CaCo2O3 (Cmmm)

This crystal was modelled from CaCu2O3 (Cmmm) by replacing Cu by Co.

Method
The geometry is from r2SCAN (500 eV cutoff) under symmetry constraints. Values from PBEsol and the machine-learned potential MACE-MPA-0 follow a separate relaxation.

Computing times, on virtual CPUs of a shared AMD EPYC server
Method | k-points | One run
r2SCAN | 11×11×12 | 3.3 min on 1 CPU
PBEsol | 11×11×12 | 90 s on 1 CPU
r2SCAN+rVV10 | 11×11×12 | 1.7 min on 2 CPUs
MACE-MPA-0 | n/a | under 1 s on 1 CPU
PBEsol+DMFT (w2dynamics) | 10×10×10 | not given
One run is the wall time to compute the 6-atom cell from scratch, at fixed geometry with those k-points, plus any analysis of its bands, orbitals and charges, which differs between methods. DMFT's k-points and times are for primitive cells, which can have fewer atoms, and one run covers its bands and all the iterations of its loop.

A machine-learned potential finds that this structure, once disturbed, distorts and gains at least 29 meV per atom. r2SCAN tends to overstate a metal's moments. r2SCAN often misses the gap of magnetic compounds like this one. The density of states is a broadened average over interpolated bands, and can be 20% or more from the value at the Fermi level itself. Bulk CaCo2O3 was computed with parallel spins. At its relaxed geometry under PBEsol, the lower of two antiparallel starts ends about 160 meV per magnetic atom higher, and no other order was tried.

Structure
The crystal is orthorhombic (Cmmm). Its primitive cell in POSCAR format:
CaCo2O3
1.0
1.9173 -5.6796 0
1.9173 5.6796 0
0 0 3.2457
O Ca Co
3 1 2
Direct
0.5 0.5 0.5
0.8321 0.1679 0.5
0.1679 0.8321 0.5
0 0 0
0.6651 0.3349 0.5
0.3349 0.6651 0.5

Properties
Property | r2SCAN | PBEsol | MACE-MPA-0
Formation energy (eV/atom) | −1.650 | −1.475 | n/a
Spin moment per atom (μB) | 0.60 | 0.54 | n/a
Volume per atom (Å³) | 11.78 | 11.16 | 12.58
Density of states at E_F (states/eV per atom) | 0.42 | 0.93 | n/a
Highest phonon at Γ (cm⁻¹) | n/a | 677 | 417

It has no band gap in r2SCAN, and the states at the Fermi level are mainly Co d. The hybrid HSE06 in a DFT program has no result, as its electronic state failed the program's own checks. Dynamical mean-field theory (PBEsol+DMFT in w2dynamics; U = 8.1 eV and J = 0.88 eV on Co d; a static U of 8 eV on O p) describes the paramagnet at 600 K. Such results depend on U and J, and a gap is typically 0.6 eV off. The paramagnet is an insulator, whose states are 47% Co d just below the gap and 94% just above. It has a gap of about 2.2 eV and unscreened d moments of up to 2.8 μB.

Stability
At 0 K, PBEsol finds it unstable against strain.